In5PBi2Sb2 (R3m)

This crystal was modelled from Ga5PAs2Sb2 (R3m; itself made from GaAs by substitution) by replacing As by Bi, then replacing Ga by In.

How was it computed?
Structure relaxed by r2SCAN in our DFT code. Relaxed separately: PBEsol (our DFT code) and the machine-learned potential MACE-MPA-0.

Computing times, on virtual CPUs of a shared AMD EPYC server
Method | k-points | One run
r2SCAN (our DFT code) | 7×7×7 | 3.4 min on 1 CPU
PBEsol (our DFT code) | 7×7×7 | 2.1 min on 1 CPU
r2SCAN+rVV10+SOC (our DFT code) | 7×7×7 | 2.8 min on 6 CPUs
MS-B86bl (VASP) | 7×7×7 | not given
HSE12s (our DFT code) | 7×7×7 | 88 s on 16 CPUs
HSE06 (VASP) | 8×8×8 | not given
MACE-MPA-0 | n/a | under 1 s on 1 CPU
One run is the wall time to compute the 10-atom cell from scratch, at fixed geometry with those k-points, plus any analysis of its bands, orbitals and charges, which differs between methods. HSE06 (VASP) takes its exact exchange from every second k-point along each axis.

The formation energy's elemental references include orthorhombic P.

What does the calculation predict?
Property | Method and value
Formation energy (eV/atom) | r2SCAN gives −0.152, PBEsol gives 0.000, MACE-MPA-0 gives −0.044
Volume per atom (Å³) | r2SCAN gives 34.50, PBEsol gives 33.94, MACE-MPA-0 gives 35.22
Bulk modulus (GPa) | PBEsol gives 42, MACE-MPA-0 gives 40
Shear modulus (GPa) | PBEsol gives 17, MACE-MPA-0 gives 13
Debye temperature from elasticity (K) | PBEsol gives 172, MACE-MPA-0 gives 151
Highest TO phonon at Γ (cm⁻¹) | r2SCAN gives 291, PBEsol gives 285, MACE-MPA-0 gives 266

It has no band gap in r2SCAN. It has none in HSE12s or HSE06 either.

What is known of its stability?
At 0 K, r2SCAN finds no imaginary vibration at the zone centre.

Where are the atoms?
Trigonal, R3m (No. 160, hexagonal axes), with a = 4.600 Å, c = 56.482 Å
P 3a (0, 0, 0.0509)
In 3a (0, 0, 0.0055), 3a (0, 0, 0.3960), 3a (0, 0, 0.7968), 3a (0, 0, 0.2008), 3a (0, 0, 0.6015)
Bi 3a (0, 0, 0.8483), 3a (0, 0, 0.6529)
Sb 3a (0, 0, 0.4465), 3a (0, 0, 0.2509)